Relaxed structures: HfTiC

Biaxial strain was applied to HfTiC in the (10-10) plane. Positive strain is tensile. The atoms and the rest of the lattice relaxed, so that the only stress is the imposed one.

HfTiC (R3m), +0.5% biaxial strain in the (10-10) plane, relaxed in PBEsol (GPAW):
{"group": "Cm", "cell": {"a": 5.476, "b": 3.186, "c": 5.309, "beta": 109.91}, "sites": [["C", "2a", 0.0061, 0.5, 0.5186], ["Hf", "2a", 0.2519, 0.5, 0.2526], ["Ti", "2a", 0.242, 0, 0.7288]]}

HfTiC (R3m), +0.5% biaxial strain in the (10-10) plane, relaxed in PBE (CP2K):
{"group": "Cm", "cell": {"a": 5.525, "b": 3.214, "c": 5.37, "beta": 109.81}, "sites": [["C", "2a", 0.0054, 0.5, 0.5165], ["Hf", "2a", 0.2533, 0.5, 0.2564], ["Ti", "2a", 0.2413, 0, 0.7271]]}

HfTiC (R3m), +1% biaxial strain in the (10-10) plane, relaxed in PBEsol (GPAW):
{"group": "Cm", "cell": {"a": 5.462, "b": 3.202, "c": 5.324, "beta": 109.58}, "sites": [["C", "2a", 0.006, 0.5, 0.5184], ["Hf", "2a", 0.2534, 0.5, 0.2537], ["Ti", "2a", 0.2406, 0, 0.7279]]}

HfTiC (R3m), +1% biaxial strain in the (10-10) plane, relaxed in PBE (CP2K):
{"group": "Cm", "cell": {"a": 5.511, "b": 3.23, "c": 5.386, "beta": 109.49}, "sites": [["C", "2a", 0.0053, 0.5, 0.5163], ["Hf", "2a", 0.2546, 0.5, 0.2574], ["Ti", "2a", 0.2401, 0, 0.7263]]}

HfTiC (R3m), +1.5% biaxial strain in the (10-10) plane, relaxed in PBEsol (GPAW):
{"group": "Cm", "cell": {"a": 5.449, "b": 3.218, "c": 5.34, "beta": 109.26}, "sites": [["C", "2a", 0.0058, 0.5, 0.5181], ["Hf", "2a", 0.2549, 0.5, 0.2549], ["Ti", "2a", 0.2393, 0, 0.727]]}

HfTiC (R3m), +1.5% biaxial strain in the (10-10) plane, relaxed in PBE (CP2K):
{"group": "Cm", "cell": {"a": 5.497, "b": 3.246, "c": 5.401, "beta": 109.14}, "sites": [["C", "2a", 0.0051, 0.5, 0.5161], ["Hf", "2a", 0.2561, 0.5, 0.2585], ["Ti", "2a", 0.2388, 0, 0.7254]]}

HfTiC (R3m), +1.5% biaxial strain in the (10-10) plane, other dimensions held, relaxed in PBEsol (GPAW):
{"group": "Cm", "cell": {"a": 5.491, "b": 3.218, "c": 5.363, "beta": 109.95}, "sites": [["C", "2a", 0.0059, 0.5, 0.518], ["Hf", "2a", 0.2528, 0.5, 0.2557], ["Ti", "2a", 0.2413, 0, 0.7263]]}

HfTiC (R3m), +1.5% biaxial strain in the (10-10) plane, other dimensions held, relaxed in PBE (CP2K):
{"group": "Cm", "cell": {"a": 5.539, "b": 3.246, "c": 5.426, "beta": 109.89}, "sites": [["C", "2a", 0.0052, 0.5, 0.5159], ["Hf", "2a", 0.2538, 0.5, 0.2592], ["Ti", "2a", 0.241, 0, 0.7248]]}
